Relaxed structures: RhCo

Films of RhCo with (11-20) faces were cut to different thicknesses. Each has the bulk's composition, and bare surfaces. Indices refer to the conventional cell of the ordered crystal (R-3m). On the cubic axes of the simpler crystal in which Co and Rh aren't told apart, (11-20) is of the type {110}. The in-plane lattice was held at the bulk's, and all atoms relaxed.

The (11-20) surface of RhCo (R-3m), 4.0 Å film, spin-polarized, relaxed in PBE (Quantum ESPRESSO):
6
Lattice="4.5094 0.001 0 -1.553 4.3109 0 0 0 15.6421" pbc="T T F"
Rh 2.255 0.001 6.547
Co -0.777 2.155 6.703
Co 0 0 7.821
Rh 1.478 2.156 7.821
Co -0.777 2.155 8.939
Rh 2.255 0.001 9.095

The (11-20) surface of RhCo (R-3m), 5.3 Å film, spin-polarized, relaxed in PBE (Quantum ESPRESSO):
8
Lattice="4.5094 0.001 0 -1.553 4.3109 0 0 0 16.9631" pbc="T T F"
Rh 2.255 0.001 6.523
Co -0.777 2.155 6.767
Co 0 0 7.756
Rh 1.478 2.156 7.796
Rh 2.255 0.001 9.167
Co -0.777 2.155 9.207
Co 0 0 10.196
Rh 1.478 2.156 10.44

The (11-20) surface of RhCo (R-3m), 6.6 Å film, spin-polarized, relaxed in PBE (Quantum ESPRESSO):
10
Lattice="4.5094 0.001 0 -1.553 4.3109 0 0 0 18.2842" pbc="T T F"
Rh 2.255 0.001 6.55
Co -0.777 2.155 6.744
Co 0 0 7.819
Rh 1.478 2.156 7.771
Rh 2.255 0.001 9.142
Co -0.777 2.155 9.142
Co 0 0 10.465
Rh 1.478 2.156 10.514
Co -0.777 2.155 11.54
Rh 2.255 0.001 11.734

The (11-20) surface of RhCo (R-3m), 7.9 Å film, spin-polarized, relaxed in PBE (Quantum ESPRESSO):
12
Lattice="4.5094 0.001 0 -1.553 4.3109 0 0 0 19.6052" pbc="T T F"
Rh 2.255 0.001 6.542
Co -0.777 2.155 6.786
Co 0 0 7.771
Rh 1.478 2.156 7.796
Rh 2.255 0.001 9.117
Co -0.777 2.155 9.185
Co 0 0 10.42
Rh 1.478 2.156 10.488
Rh 2.255 0.001 11.809
Co -0.777 2.155 11.835
Co 0 0 12.819
Rh 1.478 2.156 13.063
